Relaxed structures: La3TiSb5

In La3TiSb5, one Ti atom in 4 was replaced by Mg, Zr or Hf. All runs used one cell of 36 atoms, in which the atoms and the lattice relaxed.

La3TiSb5 (P63/mcm), relaxed in r2SCAN+rVV10:
{"group": "P6_3/mcm", "cell": {"a": 9.554, "c": 6.297}, "sites": [["La", "6g", 0, 0.3821, 0.25], ["Sb", "4d", "1/3", "2/3", 0], ["Sb", "6g", 0, 0.2479, 0.75], ["Ti", "2b", 0, 0, 0]]}

Mg substituting for Ti in La3TiSb5 (P63/mcm), 1 in 4, relaxed in r2SCAN:
{"group": "P-31m", "cell": {"a": 9.602, "c": 12.746}, "sites": [["La", "6k", 0, 0.3782, 0.1233], ["La", "6k", 0, 0.3834, 0.6252], ["Mg", "1a", 0, 0, 0], ["Sb", "2c", "1/3", "2/3", 0], ["Sb", "2d", "1/3", "2/3", 0.5], ["Sb", "4h", "1/3", "2/3", 0.2497], ["Sb", "6k", 0, 0.2463, 0.3761], ["Sb", "6k", 0, 0.2521, 0.8694], ["Ti", "1b", 0, 0, 0.5], ["Ti", "2e", 0, 0, 0.2507]]}

Mg substituting for Ti in La3TiSb5 (P63/mcm), 1 in 4, relaxed in PBEsol:
{"group": "P-31m", "cell": {"a": 9.439, "c": 12.512}, "sites": [["La", "6k", 0, 0.3799, 0.1235], ["La", "6k", 0, 0.3847, 0.6245], ["Mg", "1a", 0, 0, 0], ["Sb", "2c", "1/3", "2/3", 0], ["Sb", "2d", "1/3", "2/3", 0.5], ["Sb", "4h", "1/3", "2/3", 0.2497], ["Sb", "6k", 0, 0.2504, 0.3761], ["Sb", "6k", 0, 0.2562, 0.8695], ["Ti", "1b", 0, 0, 0.5], ["Ti", "2e", 0, 0, 0.2519]]}

Mg substituting for Ti in La3TiSb5 (P63/mcm), 1 in 4, relaxed in r2SCAN+rVV10:
{"group": "P-31m", "cell": {"a": 9.552, "c": 12.67}, "sites": [["La", "6k", 0, 0.3789, 0.1234], ["La", "6k", 0, 0.384, 0.6251], ["Mg", "1a", 0, 0, 0], ["Sb", "2c", "1/3", "2/3", 0], ["Sb", "2d", "1/3", "2/3", 0.5], ["Sb", "4h", "1/3", "2/3", 0.2497], ["Sb", "6k", 0, 0.2475, 0.3761], ["Sb", "6k", 0, 0.2531, 0.8696], ["Ti", "1b", 0, 0, 0.5], ["Ti", "2e", 0, 0, 0.2511]]}

Mg substituting for Ti in La3TiSb5 (P63/mcm), 1 in 4, relaxed in HSE06:
{"group": "P-31m", "cell": {"a": 9.548, "c": 12.674}, "sites": [["La", "6k", 0, 0.3782, 0.1233], ["La", "6k", 0, 0.3839, 0.6251], ["Mg", "1a", 0, 0, 0], ["Sb", "2c", "1/3", "2/3", 0], ["Sb", "2d", "1/3", "2/3", 0.5], ["Sb", "4h", "1/3", "2/3", 0.2496], ["Sb", "6k", 0, 0.2467, 0.376], ["Sb", "6k", 0, 0.253, 0.8689], ["Ti", "1b", 0, 0, 0.5], ["Ti", "2e", 0, 0, 0.2505]]}

Zr substituting for Ti in La3TiSb5 (P63/mcm), 1 in 4, relaxed in r2SCAN:
{"group": "P-31m", "cell": {"a": 9.623, "c": 12.715}, "sites": [["La", "6k", 0, 0.3815, 0.1254], ["La", "6k", 0, 0.3818, 0.6243], ["Sb", "2c", "1/3", "2/3", 0], ["Sb", "2d", "1/3", "2/3", 0.5], ["Sb", "4h", "1/3", "2/3", 0.2511], ["Sb", "6k", 0, 0.2469, 0.3757], ["Sb", "6k", 0, 0.2522, 0.8705], ["Ti", "1b", 0, 0, 0.5], ["Ti", "2e", 0, 0, 0.2547], ["Zr", "1a", 0, 0, 0]]}

Zr substituting for Ti in La3TiSb5 (P63/mcm), 1 in 4, relaxed in PBEsol:
{"group": "P-31m", "cell": {"a": 9.454, "c": 12.486}, "sites": [["La", "6k", 0, 0.3825, 0.1252], ["La", "6k", 0, 0.3834, 0.6241], ["Sb", "2c", "1/3", "2/3", 0], ["Sb", "2d", "1/3", "2/3", 0.5], ["Sb", "4h", "1/3", "2/3", 0.2509], ["Sb", "6k", 0, 0.2509, 0.3756], ["Sb", "6k", 0, 0.2563, 0.8706], ["Ti", "1b", 0, 0, 0.5], ["Ti", "2e", 0, 0, 0.2537], ["Zr", "1a", 0, 0, 0]]}

Zr substituting for Ti in La3TiSb5 (P63/mcm), 1 in 4, relaxed in r2SCAN+rVV10:
{"group": "P-31m", "cell": {"a": 9.572, "c": 12.643}, "sites": [["La", "6k", 0, 0.3821, 0.1253], ["La", "6k", 0, 0.3826, 0.6243], ["Sb", "2c", "1/3", "2/3", 0], ["Sb", "2d", "1/3", "2/3", 0.5], ["Sb", "4h", "1/3", "2/3", 0.2511], ["Sb", "6k", 0, 0.248, 0.3757], ["Sb", "6k", 0, 0.2533, 0.8706], ["Ti", "1b", 0, 0, 0.5], ["Ti", "2e", 0, 0, 0.2545], ["Zr", "1a", 0, 0, 0]]}

Zr substituting for Ti in La3TiSb5 (P63/mcm), 1 in 4, relaxed in HSE06:
{"group": "P-31m", "cell": {"a": 9.57, "c": 12.63}, "sites": [["La", "6k", 0, 0.3816, 0.1253], ["La", "6k", 0, 0.3824, 0.6243], ["Sb", "2c", "1/3", "2/3", 0], ["Sb", "2d", "1/3", "2/3", 0.5], ["Sb", "4h", "1/3", "2/3", 0.2511], ["Sb", "6k", 0, 0.2475, 0.3758], ["Sb", "6k", 0, 0.2527, 0.8704], ["Ti", "1b", 0, 0, 0.5], ["Ti", "2e", 0, 0, 0.2557], ["Zr", "1a", 0, 0, 0]]}

Hf substituting for Ti in La3TiSb5 (P63/mcm), 1 in 4, relaxed in r2SCAN:
{"group": "P-31m", "cell": {"a": 9.621, "c": 12.704}, "sites": [["Hf", "1a", 0, 0, 0], ["La", "6k", 0, 0.3814, 0.1253], ["La", "6k", 0, 0.3816, 0.6244], ["Sb", "2c", "1/3", "2/3", 0], ["Sb", "2d", "1/3", "2/3", 0.5], ["Sb", "4h", "1/3", "2/3", 0.2509], ["Sb", "6k", 0, 0.247, 0.3757], ["Sb", "6k", 0, 0.2509, 0.8715], ["Ti", "1b", 0, 0, 0.5], ["Ti", "2e", 0, 0, 0.2546]]}

Hf substituting for Ti in La3TiSb5 (P63/mcm), 1 in 4, relaxed in PBEsol:
{"group": "P-31m", "cell": {"a": 9.452, "c": 12.476}, "sites": [["Hf", "1a", 0, 0, 0], ["La", "6k", 0, 0.3825, 0.1251], ["La", "6k", 0, 0.3832, 0.6243], ["Sb", "2c", "1/3", "2/3", 0], ["Sb", "2d", "1/3", "2/3", 0.5], ["Sb", "4h", "1/3", "2/3", 0.2507], ["Sb", "6k", 0, 0.2509, 0.3755], ["Sb", "6k", 0, 0.2553, 0.8715], ["Ti", "1b", 0, 0, 0.5], ["Ti", "2e", 0, 0, 0.2536]]}

Hf substituting for Ti in La3TiSb5 (P63/mcm), 1 in 4, relaxed in r2SCAN+rVV10:
{"group": "P-31m", "cell": {"a": 9.57, "c": 12.631}, "sites": [["Hf", "1a", 0, 0, 0], ["La", "6k", 0, 0.382, 0.1252], ["La", "6k", 0, 0.3824, 0.6244], ["Sb", "2c", "1/3", "2/3", 0], ["Sb", "2d", "1/3", "2/3", 0.5], ["Sb", "4h", "1/3", "2/3", 0.2509], ["Sb", "6k", 0, 0.2481, 0.3757], ["Sb", "6k", 0, 0.252, 0.8716], ["Ti", "1b", 0, 0, 0.5], ["Ti", "2e", 0, 0, 0.2544]]}

Hf substituting for Ti in La3TiSb5 (P63/mcm), 1 in 4, relaxed in HSE06:
{"group": "P-31m", "cell": {"a": 9.57, "c": 12.623}, "sites": [["Hf", "1a", 0, 0, 0], ["La", "6k", 0, 0.3815, 0.1252], ["La", "6k", 0, 0.3822, 0.6243], ["Sb", "2c", "1/3", "2/3", 0], ["Sb", "2d", "1/3", "2/3", 0.5], ["Sb", "4h", "1/3", "2/3", 0.251], ["Sb", "6k", 0, 0.2476, 0.3759], ["Sb", "6k", 0, 0.2519, 0.871], ["Ti", "1b", 0, 0, 0.5], ["Ti", "2e", 0, 0, 0.256]]}
